Relaxed structures: Cd2MnS3

In Cd2MnS3, one S atom in 12 (next to 3 Cd and 1 Mn) was replaced by P, Cl or Se. All runs used one cell of 24 atoms, in which the atoms and the lattice relaxed.

P substituting for S (next to 3 Cd and 1 Mn) in Cd2MnS3 (P3m1), 1 in 12, spin-polarized, not the ground state, relaxed in PBE:
{"group": "P3m1", "cell": {"a": 8.247, "c": 9.984}, "sites": [["Cd", "1b", "1/3", "2/3", 0.0061], ["Cd", "1c", "2/3", "1/3", 0.6589], ["Cd", "3d", 0.166, 0.3319, 0.6605], ["Cd", "3d", 0.3227, 0.1613, 0.0087], ["Mn", "1a", 0, 0, 0.3373], ["Mn", "3d", 0.0005, 0.5003, 0.3321], ["P", "1a", 0, 0, 0.1065], ["S", "1b", "1/3", "2/3", 0.7486], ["S", "1c", "2/3", "1/3", 0.4008], ["S", "3d", 0.1657, 0.3315, 0.4011], ["S", "3d", 0.3341, 0.167, 0.75], ["S", "3d", 0.5005, 0.001, 0.0949]]}

Cl substituting for S (next to 3 Cd and 1 Mn) in Cd2MnS3 (P3m1), 1 in 12, spin-polarized, not the ground state, relaxed in PBE:
{"group": "P3m1", "cell": {"a": 8.256, "c": 10.125}, "sites": [["Cd", "1b", "1/3", "2/3", 0.999], ["Cd", "1c", "2/3", "1/3", 0.6553], ["Cd", "3d", 0.167, 0.334, 0.656], ["Cd", "3d", 0.3605, 0.1803, 0.9977], ["Cl", "1a", 0, 0, 0.0992], ["Mn", "1a", 0, 0, 0.3575], ["Mn", "3d", 0.5003, 0.0005, 0.3401], ["S", "1b", "1/3", "2/3", 0.748], ["S", "1c", "2/3", "1/3", 0.4033], ["S", "3d", 0.0046, 0.5023, 0.1], ["S", "3d", 0.1674, 0.3347, 0.4031], ["S", "3d", 0.3324, 0.1662, 0.7492]]}

Se substituting for S (next to 3 Cd and 1 Mn) in Cd2MnS3 (P3m1), 1 in 12, spin-polarized, not the ground state, relaxed in PBE:
{"group": "P3m1", "cell": {"a": 8.275, "c": 10.089}, "sites": [["Cd", "1b", "1/3", "2/3", 0.006], ["Cd", "1c", "2/3", "1/3", 0.6546], ["Cd", "3d", 0.1674, 0.3348, 0.6606], ["Cd", "3d", 0.3412, 0.1706, 0.0007], ["Mn", "1a", 0, 0, 0.3486], ["Mn", "3d", 0.0002, 0.5001, 0.335], ["S", "1b", "1/3", "2/3", 0.7525], ["S", "1c", "2/3", "1/3", 0.401], ["S", "3d", 0.0003, 0.5001, 0.0964], ["S", "3d", 0.1678, 0.3356, 0.406], ["S", "3d", 0.3352, 0.1676, 0.7476], ["Se", "1a", 0, 0, 0.0984]]}
